KMgRhCl6 (P312)

This crystal was derived from RbMgRhCl6 (P312) by replacing Rb by K.

How was it computed?
Our DFT code relaxed the cell in r2SCAN, with our DFT code's soft PAW datasets, plane waves to 500 eV, Gaussian smearing of 0.02 eV. That geometry also served for G0W0@HSE06 (VASP). A copy was also relaxed with PBEsol (our DFT code).

Computing times, on virtual CPUs of a shared AMD EPYC server
Method | k-points | One run
r2SCAN (our DFT code) | 4×4×3 | 40 s on 1 CPU
PBEsol (our DFT code) | 4×4×3 | 24 s on 1 CPU
HSE06 (our DFT code) | 3×3×2 | 46 s on 1 CPU
N12-SX (VASP) | 3×3×2 | not given
G0W0@HSE06 (VASP) | 3×3×3 | not given
evGW0@PBEsol (VASP) | 3×3×3 | not given
G0W0+BSE (VASP) | 6×6×4 | not given
One run is the wall time to compute the 9-atom cell from scratch, at fixed geometry with those k-points, plus any analysis of its bands, orbitals and charges, which differs between methods. The time of a method with +BSE in its name includes its semilocal bands and screening, but not the run whose gap it borrows.

The G0W0@HSE06 gap is rough, as its basis and k-mesh aren't fully converged.

Where are the atoms?
data_KMgRhCl6
_symmetry_space_group_name_H-M 'P312'
_symmetry_Int_Tables_number 149
_cell_length_a 6.279
_cell_length_b 6.279
_cell_length_c 7.022
_cell_angle_alpha 90
_cell_angle_beta 90
_cell_angle_gamma 120
loop_
_atom_site_label
_atom_site_fract_x
_atom_site_fract_y
_atom_site_fract_z
Mg1 0.3333 0.6667 0.5
Cl1 0.3711 0.0171 0.3063
K1 0 0 0
Rh1 0.6667 0.3333 0.5

What does the calculation predict?
Property | r2SCAN | G0W0@HSE06 | PBEsol
Band gap (eV) | 2.23 | 4.97 | 1.88
Formation energy (eV/atom) | −1.619 | n/a | −1.420
Volume per atom (Å³) | 26.64 | n/a | 26.17
Mean static permittivity | 5.2 | n/a | 5.6
Bulk modulus (GPa) | n/a | n/a | 20
Long-wavelength refractive index | 1.74 | n/a | 1.80

In r2SCAN the gap is indirect; the valence edge is mainly Rh d and Cl p; the conduction edge is mainly Rh d and Cl p. The self-consistent evGW0@PBEsol in the program VASP gives a band gap of 4.38 eV. PBEsol+DMFT in the program w2dynamics has no result, as its self-consistent loop didn't settle. Excitons were added by the Bethe-Salpeter equation (G0W0+BSE, in VASP), on r2SCAN bands moved rigidly to the gap of G0W0@HSE06. In tests, such excitons' binding energies lay 10 to 90% above those of published calculations. The ions are held still. In a polar crystal their screening weakens the real binding, at times severalfold if it is well under 1 eV. Too narrow a borrowed gap puts the excitons too low by as much, and an index too high. In G0W0+BSE, the lowest direct exciton's binding energy is 3.03 eV and the lowest bright exciton's energy is 4.23 eV. The binding energy counts from the smallest direct gap, and that exciton is dark or weak.

What is known of its stability?
At 0 K, r2SCAN finds no imaginary vibration at the zone centre.